Crystal record: HfZrGe2O8 (P-42m)

This crystal was built from HfZrTi2O8 (P-42m; itself made from HfO2 by substitution) by replacing Ti by Ge.

Method
HSE06: hybrid DFT (VASP), gave the structure
r2SCAN: meta-GGA DFT (VASP), relaxed for itself
SevenNet-l3i5: machine-learned potential, relaxed for itself

Computing times, on virtual CPUs of a shared AMD EPYC server
Method | k-points | One run
HSE06 (VASP) | 3×3×3 | 6.3 min on 12 CPUs
r2SCAN (VASP) | 5×5×5 | 2.4 min on 1 CPU
mBJ (VASP) | 5×5×5 | 2.7 min on 1 CPU
TASK (VASP) | 5×5×5 | 11 min on 1 CPU
DSH (VASP) | 3×3×3 | 4.1 min on 12 CPUs
SevenNet-l3i5 | n/a | under 1 s on 1 CPU
One run is the wall time to compute the 12-atom cell from scratch, at fixed geometry with those k-points, plus any analysis of its bands, orbitals and charges, which differs between methods. One run of DSH (VASP) leaves out the run for its permittivity. Semilocal runs correct the energies, forces and stresses of HSE06 (VASP) for a coarse k-mesh, and a single run's time leaves them out.

A machine-learned potential finds that this structure, once disturbed, distorts and gains at least 147 meV per atom. Optical values are for the mean permittivity over polarisations, from direct transitions, broadened by 0.1 eV or more, and lack excitons, local fields and phonons. They have a k-mesh of their own (12×12×12), which can leave them a few per cent off. For HSE06 they come from its own bands, often on a coarser mesh. The onset of absorption is not the band gap. In tests on known crystals, it was typically 23% too low in PBEsol and 8% too low in r2SCAN, but 9% too high with the hybrid HSE06. In tests on transparent crystals, the index at 589 nm was typically 11% too high in PBEsol and 6% too high in r2SCAN, and 3 or 4% off with the hybrid HSE06. The HSE06 k-mesh is coarse, which can put its gap about 0.1 eV off.

Structure
The crystal is tetragonal (P-42m). Its primitive cell in POSCAR format:
HfZrGe2O8
1.0
4.8209 0 0
0 4.8209 0
0 0 5.4276
O Ge Zr Hf
8 2 1 1
Direct
0.2503 0.2503 0.6516
0.2485 0.7515 0.8211
0.2503 0.7497 0.3484
0.2485 0.2485 0.1789
0.7497 0.7497 0.6516
0.7515 0.2485 0.8211
0.7497 0.2503 0.3484
0.7515 0.7515 0.1789
0.5 0 0.5
0 0.5 0.5
0.5 0.5 0
0 0 0

Hf has 8 O at 1.95 to 2.55 Å; Zr has 8 O at 1.97 to 2.54 Å; Ge has 8 O at 1.89 to 2.44 Å.

Properties
Property | HSE06 | r2SCAN | SevenNet-l3i5
Band gap (eV) | 2.86 | 1.70 | n/a
Formation energy (eV/atom) | −2.427 | −2.572 | −2.281
Volume per atom (Å³) | 10.51 | 10.57 | 11.00
Onset of strong absorption (10 per μm), in eV | 5.33 | 4.21 | n/a
Reflectance at 589 nm (%) | 12.9 | 16.8 | n/a
Refractive index at 589 nm | 2.12 | 2.38 | n/a

In HSE06 the gap is nearly direct.

Stability
At 0 K, PBEsol in the program VASP finds it unstable, with imaginary vibration at the zone centre (down to 271i cm⁻¹).